Relaxed structures: TiTaGe2Si2

Films of TiTaGe2Si2 with (100) faces were cut to different thicknesses. Each has the bulk's composition, and bare surfaces. Indices refer to the conventional cell of the ordered crystal (C2). The in-plane lattice was held at the bulk's, and all atoms relaxed.

TiTaGe2Si2 (C2), relaxed in r2SCAN (VASP):
{"group": "C2", "cell": {"a": 4.892, "b": 8.506, "c": 4.985, "beta": 119.26}, "sites": [["Ge", "2a", 0, 0.1578, 0], ["Ge", "2b", 0, 0.5862, 0.5], ["Si", "2a", 0, 0.8474, 0], ["Si", "2b", 0, 0.9092, 0.5], ["Ta", "2b", 0, 0.2529, 0.5], ["Ti", "2a", 0, 0.4966, 0]]}

The (100) surface of TiTaGe2Si2 (C2), 4.3 Å film, relaxed in r2SCAN (VASP):
12
Lattice="4.9849 0 0 0 8.5057 0 0 0 15.128" pbc="T T F"
Ge 3.692 0.461 6.338
Si 4.069 3.967 6.307
Si 2.154 2.441 6.39
Ge 1.101 5.854 6.369
Ti 1.182 8.455 6.786
Ta 3.561 6.464 7.113
Ta 0.017 2.211 8.015
Ti 2.397 4.203 8.342
Si 1.425 6.694 8.738
Ge 2.477 1.601 8.759
Ge 4.871 4.714 8.79
Si 4.495 8.22 8.821

The (100) surface of TiTaGe2Si2 (C2), 6.4 Å film, relaxed in r2SCAN (VASP):
18
Lattice="4.9849 0 0 0 8.5057 0 0 0 17.256" pbc="T T F"
Ge 3.682 0.586 6.302
Ge 1.218 5.811 6.253
Si 1.505 2.676 6.602
Si 3.893 3.702 6.574
Ta 3.678 6.386 6.612
Ti 1.161 8.481 6.567
Ge 2.386 1.268 8.628
Ta 4.878 2.174 8.628
Ti 2.386 4.251 8.628
Ge 4.878 5.05 8.628
Si 2.386 7.126 8.628
Si 4.878 7.777 8.628
Ta 1.093 6.386 10.644
Si 3.266 2.676 10.654
Si 0.879 3.702 10.682
Ti 3.61 8.481 10.689
Ge 1.09 0.586 10.954
Ge 3.554 5.811 11.003

The (100) surface of TiTaGe2Si2 (C2), 8.5 Å film, relaxed in r2SCAN (VASP):
24
Lattice="4.9849 0 0 0 8.5057 0 0 0 19.384" pbc="T T F"
Ge 1.186 5.896 6.265
Ge 3.653 0.563 6.362
Si 3.83 3.784 6.376
Si 1.817 2.522 6.53
Ta 3.641 6.43 6.673
Ti 1.13 8.502 6.665
Ta 4.876 2.188 8.379
Ti 2.378 4.221 8.547
Ge 4.932 4.993 8.48
Ge 2.394 1.29 8.721
Si 2.235 7.143 8.704
Si 4.75 7.757 8.678
Si 3.729 2.89 10.68
Si 1.214 3.504 10.706
Ge 3.571 5.543 10.663
Ti 3.586 8.474 10.837
Ge 1.032 0.74 10.904
Ta 1.088 6.44 11.005
Ta 2.323 2.177 12.711
Ti 4.834 4.249 12.719
Si 4.147 6.775 12.854
Ge 2.311 4.816 13.022
Si 2.134 8.037 13.008
Ge 4.778 1.643 13.119
